Computed properties of Zr3GeS2Se6 (P1)

This crystal was modelled from Sn2SSe3 (P-1) by replacing Sn by Zr, then replacing 25% of the Zr by Ge in an ordered pattern.

Method
We optimised the atoms and lattice with plane-wave rev-vdW-DF2 in VASP. We then ran r2SCAN+D3(BJ) (GPAW) on the result.

Computing times, on virtual CPUs of a shared Intel Xeon server
Method | k-points | One run
rev-vdW-DF2 (VASP) | 5×5×5 | not given
r2SCAN+D3(BJ) (GPAW) | 5×5×5 | 11 min on 8 CPUs
HSE06+D3(BJ) (VASP) | 3×3×3 | not given
One run is the wall time to compute the 12-atom cell from scratch, at fixed geometry with those k-points, plus any analysis of its bands, orbitals and charges, which differs between methods.

The formation energy's elemental references include the S8 molecule. The density of states is a broadened average over interpolated bands, and can be 20% or more from the value at the Fermi level itself.

Structure
The crystal is triclinic (P1). Its primitive cell in POSCAR format:
Zr3GeS2Se6
1.0
6.4572 -0.1219 0.0712
0.1652 7.477 0.0629
2.1347 3.6428 6.1782
S Se Ge Zr
2 6 1 3
Direct
0.2287 0.874 0.5021
0.7718 0.1248 0.49
0.253 0.8721 0.006
0.7457 0.1269 0.0019
0.2647 0.3768 0.496
0.7429 0.6344 0.5009
0.2559 0.3664 0.0085
0.7367 0.6246 0.0018
0.9979 0.0009 0.2428
0.0039 0.9999 0.7426
0.0132 0.5085 0.7457
0.9855 0.4909 0.2618

Properties
Property | Method and value
Formation energy (eV/atom) | rev-vdW-DF2 gives −1.072
Volume per atom (Å³) | rev-vdW-DF2 gives 24.65
Density of states within 0.4 eV of E_F (states/eV per atom) | rev-vdW-DF2 gives 0.34, r2SCAN+D3(BJ) gives 0.28

It has no band gap in rev-vdW-DF2, and the states at the Fermi level are mainly Se p.

Stability
Its rev-vdW-DF2 energy of mixing from Zr2SSe3 and Ge2SSe3 in the P-1 structure is +49 meV/atom.